Relaxed structures: Mo4GaS8

In Mo4GaS8, one Mo atom in 8 was replaced by Mn, Ru or W. All runs used one cell of 26 atoms, in which the atoms and the lattice relaxed.

Mo4GaS8 (F-43m), spin-polarized, relaxed in PBE:
{"group": "F-43m", "cell": {"a": 9.814}, "sites": [["Ga", "4b", 0, 0, 0.5], ["Mo", "16e", 0.1022, 0.1022, 0.8978], ["S", "16e", 0.1332, 0.1332, 0.1332], ["S", "16e", 0.136, 0.136, 0.636]]}

Mn substituting for Mo in Mo4GaS8 (F-43m), 1 in 8, spin-polarized, relaxed in PBE:
26
Lattice="0 4.8956 -4.8956 -0.0243 4.8714 4.8714 9.753 -0.0243 -0.0243" pbc="T T T"
S 3.547 3.571 -3.562
S 8.435 6.26 -1.365
S 3.547 1.333 -1.325
S 1.317 3.558 -1.338
S 6.231 3.576 -1.319
S 3.57 6.227 -1.32
Mo 3.912 3.911 -0.985
Mo 5.879 5.885 -1.045
Ga 9.73 4.868 -0.027
Mo 0.942 8.772 0.947
Mo 8.76 0.953 0.953
Mo 5.879 3.85 0.99
Mo 3.846 5.879 0.984
S 8.4 8.421 1.144
S 1.301 1.294 1.294
S 6.214 1.309 1.309
S 3.57 3.576 1.332
S 1.297 6.217 1.321
S 6.149 6.159 1.264
S 8.435 3.531 1.364
S 1.165 3.548 3.548
S 6.261 3.544 3.544
S 8.4 6.039 3.526
Mn 8.719 3.839 3.839
Mo 0.942 5.843 3.876
Ga 4.865 4.852 4.852

Ru substituting for Mo in Mo4GaS8 (F-43m), 1 in 8, relaxed in PBE:
26
Lattice="0 4.8924 -4.8924 0.0144 4.9025 4.9025 9.7628 0.0144 0.0144" pbc="T T T"
S 3.546 3.57 -3.549
S 3.546 1.343 -1.322
S 1.33 3.556 -1.336
S 6.22 3.605 -1.288
S 3.585 6.223 -1.291
S 8.449 6.274 -1.319
Mo 3.907 3.914 -0.979
Mo 5.895 5.914 -0.974
Ga 4.885 0.028 0.028
Ga 0.028 4.911 0.018
Mo 8.775 0.989 0.989
Mo 5.895 3.918 1.022
Mo 3.904 5.906 1.014
Mo 0.993 8.802 0.983
S 1.307 1.299 1.299
S 6.223 1.349 1.349
S 3.585 3.601 1.331
S 1.337 6.239 1.346
S 6.208 6.227 1.334
S 8.46 8.495 1.303
S 8.449 3.574 1.382
S 1.278 3.581 3.581
S 6.249 3.586 3.586
S 8.46 6.195 3.602
Ru 8.72 3.869 3.869
Mo 0.993 5.875 3.91

W substituting for Mo in Mo4GaS8 (F-43m), 1 in 8, spin-polarized, relaxed in PBE:
26
Lattice="0 4.9098 -4.9098 -0.0083 4.9032 4.9032 9.813 -0.0083 -0.0083" pbc="T T T"
S 8.499 3.59 -3.605
S 8.499 1.305 -1.319
S 1.328 3.569 -1.341
S 6.214 3.597 -1.312
S 3.593 6.208 -1.319
S 8.476 6.246 -1.341
Mo 3.903 3.899 -1.011
Mo 5.903 5.908 -1.009
Ga 4.904 -0.001 -0.001
Ga 0.002 4.907 -0.003
Mo 8.796 0.999 0.999
Mo 5.903 3.9 0.998
Mo 3.903 5.902 0.993
Mo 0.998 8.8 0.994
S 1.297 1.299 1.299
S 6.236 1.334 1.334
S 3.593 3.591 1.299
S 8.476 3.569 1.337
S 1.335 6.239 1.329
S 6.211 6.211 1.301
S 3.564 8.471 1.321
S 1.3 3.584 3.584
S 6.247 3.569 3.569
S 3.564 6.231 3.562
W 8.807 3.901 3.901
Mo 0.998 5.904 3.89
